Relaxed structures: Hf8Ni4As3P

In Hf8Ni4As3P, every Ni atom was replaced by Co, Pd or Ir. Each began in the structure of Hf8Ni4As3P, and the atoms and the lattice relaxed within its symmetry.

Hf8Co4As3P (Cm), relaxed in PBEsol:
{"group": "Cm", "cell": {"a": 10.438, "b": 7.231, "c": 7.48, "beta": 111.49}, "sites": [["As", "2a", 0.2048, 0, 0.2925], ["As", "4b", 0.0454, 0.2493, 0.7088], ["Co", "2a", 0.2053, 0.5, 0.7939], ["Co", "2a", 0.2062, 0, 0.7945], ["Co", "4b", 0.0489, 0.2541, 0.2088], ["Hf", "2a", 0.477, 0, 0.9416], ["Hf", "2a", 0.4771, 0.5, 0.9409], ["Hf", "2a", 0.4789, 0.5, 0.4102], ["Hf", "2a", 0.485, 0, 0.4112], ["Hf", "4b", 0.2656, 0.2556, 0.5828], ["Hf", "4b", 0.2725, 0.2533, 0.0632], ["P", "2a", 0.2009, 0.5, 0.2879]]}

Hf8Pd4As3P (Cm), relaxed in PBEsol:
{"group": "Cm", "cell": {"a": 10.696, "b": 7.498, "c": 7.639, "beta": 110.35}, "sites": [["As", "2a", 0.2131, 0, 0.2992], ["As", "4b", 0.0367, 0.2486, 0.7007], ["Hf", "2a", 0.4743, 0, 0.9218], ["Hf", "2a", 0.4755, 0.5, 0.4228], ["Hf", "2a", 0.4757, 0.5, 0.9243], ["Hf", "2a", 0.4823, 0, 0.4274], ["Hf", "4b", 0.2677, 0.2566, 0.5681], ["Hf", "4b", 0.2753, 0.2561, 0.0825], ["P", "2a", 0.2124, 0.5, 0.299], ["Pd", "2a", 0.2063, 0.5, 0.8], ["Pd", "2a", 0.2081, 0, 0.8001], ["Pd", "4b", 0.0464, 0.2552, 0.2015]]}

Hf8Ir4As3P (Cm), relaxed in PBEsol:
{"group": "Cm", "cell": {"a": 10.611, "b": 7.628, "c": 7.658, "beta": 111.26}, "sites": [["As", "2a", 0.2181, 0, 0.3001], ["As", "4b", 0.0323, 0.2489, 0.7011], ["Hf", "2a", 0.4764, 0, 0.9375], ["Hf", "2a", 0.4772, 0.5, 0.9381], ["Hf", "2a", 0.4803, 0.5, 0.4143], ["Hf", "2a", 0.4875, 0, 0.4172], ["Hf", "4b", 0.2628, 0.2551, 0.5788], ["Hf", "4b", 0.2741, 0.2527, 0.0659], ["Ir", "2a", 0.208, 0.5, 0.7956], ["Ir", "2a", 0.2083, 0, 0.7943], ["Ir", "4b", 0.0458, 0.2529, 0.2076], ["P", "2a", 0.2143, 0.5, 0.2961]]}

Hf8Ir4As3P (Cm), held on the lattice of Hf8Ni4As3P, relaxed in r2SCAN:
{"group": "Cm", "cell": {"a": 10.459, "b": 7.263, "c": 7.59, "beta": 111.15}, "sites": [["As", "2a", 0.0307, 0.5, 0.6996], ["As", "4b", 0.2198, 0.2516, 0.2997], ["Hf", "2a", 0.2643, 0, 0.5773], ["Hf", "2a", 0.2703, 0.5, 0.5835], ["Hf", "2a", 0.2721, 0.5, 0.0636], ["Hf", "2a", 0.2737, 0, 0.068], ["Hf", "4b", 0.4762, 0.2522, 0.9306], ["Hf", "4b", 0.4862, 0.2548, 0.4248], ["Ir", "2a", 0.0408, 0.5, 0.206], ["Ir", "2a", 0.041, 0, 0.204], ["Ir", "4b", 0.2051, 0.2452, 0.7925], ["P", "2a", 0.0325, 0, 0.7028]]}

Hf8Ir4As3P (Cm), held on the lattice of Hf8Ni4As3P, relaxed in PBEsol:
{"group": "Cm", "cell": {"a": 10.411, "b": 7.243, "c": 7.489, "beta": 110.94}, "sites": [["As", "2a", 0.218, 0, 0.3007], ["As", "4b", 0.0314, 0.2481, 0.7003], ["Hf", "2a", 0.4758, 0, 0.9299], ["Hf", "2a", 0.4776, 0.5, 0.9352], ["Hf", "2a", 0.4784, 0.5, 0.4169], ["Hf", "2a", 0.4844, 0, 0.4237], ["Hf", "4b", 0.2649, 0.2555, 0.5742], ["Hf", "4b", 0.2744, 0.252, 0.0714], ["Ir", "2a", 0.2083, 0.5, 0.7974], ["Ir", "2a", 0.2087, 0, 0.795], ["Ir", "4b", 0.0456, 0.2552, 0.2064], ["P", "2a", 0.2163, 0.5, 0.2967]]}
